Relaxed structures: ZrO2

In ZrO2, every Zr atom was replaced by Ti, Sn or Hf. Each began in the structure of ZrO2, and the atoms and the lattice relaxed within its symmetry.

TiO2 (Fm-3m), unstable to distortion according to a learned potential, relaxed in PBE (Quantum ESPRESSO):
{"group": "Fm-3m", "cell": {"a": 4.824}, "sites": [["O", "8c", 0.25, 0.25, 0.25], ["Ti", "4a", 0, 0, 0]]}

SnO2 (Fm-3m), held on the lattice of ZrO2, relaxed in PBE (Quantum ESPRESSO):
{"group": "Fm-3m", "cell": {"a": 5.112}, "sites": [["O", "8c", 0.25, 0.25, 0.25], ["Sn", "4a", 0, 0, 0]]}
